SrCaLa2Rh (P4/mmm)

The starting structure is a calculated one from the Alexandria database (agm001619402).

Method
The geometry is from r2SCAN (500 eV cutoff) under symmetry constraints. Values from the hybrid HSE06 follow a separate relaxation.

Computing times, on virtual CPUs of a shared AMD EPYC server
Method | k-points | One run
r2SCAN | 6×6×6 | 39 s on 1 CPU
r2SCAN+SOC | 6×6×6 | 80 s on 1 CPU
HSE06 | 5×5×5 | 44 s on 2 CPUs
One run is the wall time to compute the 5-atom cell from scratch, at fixed geometry with those k-points, plus any analysis of its bands, orbitals and charges, which differs between methods.

The plasma energy is the unscreened one, from the bands' slopes on the Fermi surface, which was sampled on a fine grid of its own, and not on the k-mesh. It is not the plasmon's energy, which is shifted by transitions between bands. Among metals that have been measured, Drude fits to optical data mostly come within 10% of such values for simple and noble metals. They are up to about 40% lower for transition metals and their compounds, and lower still for strongly correlated ones. The mean over directions is a root mean square. The product ρλ of resistivity and mean free path follows from the Fermi surface alone, which was sampled on a fine grid of its own, and not on the k-mesh. It assumes one mean free path λ for all electrons, and gives neither ρ nor λ by itself. The smaller it is, the less resistivity a thin film's or wire's surfaces add. As a guide to real films it is rough: among metals that have been measured, fits to resistivity against thickness match it for some, and are larger for most, at times tenfold. The mean over directions is a harmonic one. HSE06 tends to make a metal's bands too wide and its moments too large, so a GGA is often nearer to measurement.

Structure
The crystal is tetragonal (P4/mmm). Its primitive cell in extended XYZ format, in Å:
5
Lattice="5.6153 0 0 0 5.6153 0 0 0 6.0178" pbc="T T T"
Ca 2.808 2.808 0
Sr 0 0 0
Rh 2.808 2.808 3.009
La 0 2.808 3.009
La 2.808 0 3.009

Properties
Method | Formation energy (eV/atom) | Volume per atom (Å³) | Drude plasma energy (mean over directions), in eV | Resistivity times mean free path, ρλ (mean over directions), in 10⁻¹⁶ Ω m²
r2SCAN | −0.325 | 37.95 | 2.58 | 29.1
HSE06 | −0.376 | 38.08 | n/a | n/a

It has no band gap in r2SCAN. It has none in HSE06 either.

Stability
At 0 K, PBEsol in a DFT program finds an imaginary vibration in a supercell of 40 atoms, which may only come from too few k-points, though HSE06 finds no imaginary vibration at the zone centre.